Relaxed structures: BaSr2TiSn2O9

In BaSr2TiSn2O9, every Ti atom was replaced by Zr, Nb or Hf. Each began in the structure of BaSr2TiSn2O9, and the atoms and the lattice relaxed within its symmetry.

BaSr2ZrSn2O9 (P3m1), unstable to distortion according to a learned potential, relaxed in PBEsol:
{"group": "P3m1", "cell": {"a": 5.802, "c": 7.102}, "sites": [["Ba", "1b", "1/3", "2/3", 0.3313], ["O", "3d", 0.1661, 0.3321, 0.6711], ["O", "3d", 0.3333, 0.1667, 0.3306], ["O", "3d", 0.5027, 0.0053, 0.9945], ["Sn", "1b", "1/3", "2/3", 0.8337], ["Sn", "1c", "2/3", "1/3", 0.1674], ["Sr", "1a", 0, 0, 0.9958], ["Sr", "1c", "2/3", "1/3", 0.683], ["Zr", "1a", 0, 0, 0.5005]]}

BaSr2ZrSn2O9 (P3m1), unstable to distortion according to a learned potential, relaxed in HSE06:
{"group": "P3m1", "cell": {"a": 5.802, "c": 7.104}, "sites": [["Ba", "1b", "1/3", "2/3", 0.331], ["O", "3d", 0.1663, 0.3327, 0.6715], ["O", "3d", 0.3343, 0.1671, 0.3303], ["O", "3d", 0.5023, 0.0046, 0.995], ["Sn", "1b", "1/3", "2/3", 0.834], ["Sn", "1c", "2/3", "1/3", 0.1666], ["Sr", "1a", 0, 0, 0.9958], ["Sr", "1c", "2/3", "1/3", 0.6817], ["Zr", "1a", 0, 0, 0.5004]]}

BaSr2NbSn2O9 (P3m1), unstable to distortion according to a learned potential, relaxed in PBEsol:
{"group": "P3m1", "cell": {"a": 5.803, "c": 7.182}, "sites": [["Ba", "1b", "1/3", "2/3", 0.3229], ["Nb", "1a", 0, 0, 0.4908], ["O", "3d", 0.0015, 0.5008, 0.9972], ["O", "3d", 0.159, 0.318, 0.6695], ["O", "3d", 0.3359, 0.168, 0.356], ["Sn", "1b", "1/3", "2/3", 0.8274], ["Sn", "1c", "2/3", "1/3", 0.1627], ["Sr", "1a", 0, 0, 0.9593], ["Sr", "1c", "2/3", "1/3", 0.6689]]}

BaSr2NbSn2O9 (P3m1), unstable to distortion according to a learned potential, relaxed in HSE06:
{"group": "P3m1", "cell": {"a": 5.805, "c": 7.187}, "sites": [["Ba", "1b", "1/3", "2/3", 0.3239], ["Nb", "1a", 0, 0, 0.4904], ["O", "3d", 0.0022, 0.5011, 0.997], ["O", "3d", 0.1599, 0.3198, 0.6699], ["O", "3d", 0.3347, 0.1673, 0.3567], ["Sn", "1b", "1/3", "2/3", 0.8276], ["Sn", "1c", "2/3", "1/3", 0.1611], ["Sr", "1a", 0, 0, 0.9589], ["Sr", "1c", "2/3", "1/3", 0.6674]]}

BaSr2HfSn2O9 (P3m1), unstable to distortion according to a learned potential, relaxed in PBEsol:
{"group": "P3m1", "cell": {"a": 5.791, "c": 7.086}, "sites": [["Ba", "1b", "1/3", "2/3", 0.3312], ["Hf", "1a", 0, 0, 0.5004], ["O", "3d", 0.1656, 0.3311, 0.6704], ["O", "3d", 0.3327, 0.1663, 0.3317], ["O", "3d", 0.5026, 0.0052, 0.9946], ["Sn", "1b", "1/3", "2/3", 0.833], ["Sn", "1c", "2/3", "1/3", 0.168], ["Sr", "1a", 0, 0, 0.9954], ["Sr", "1c", "2/3", "1/3", 0.6818]]}

BaSr2HfSn2O9 (P3m1), unstable to distortion according to a learned potential, relaxed in HSE06:
{"group": "P3m1", "cell": {"a": 5.795, "c": 7.093}, "sites": [["Ba", "1b", "1/3", "2/3", 0.3308], ["Hf", "1a", 0, 0, 0.5004], ["O", "3d", 0.166, 0.332, 0.6711], ["O", "3d", 0.3339, 0.1669, 0.331], ["O", "3d", 0.5023, 0.0046, 0.9951], ["Sn", "1b", "1/3", "2/3", 0.8335], ["Sn", "1c", "2/3", "1/3", 0.1671], ["Sr", "1a", 0, 0, 0.9956], ["Sr", "1c", "2/3", "1/3", 0.6809]]}
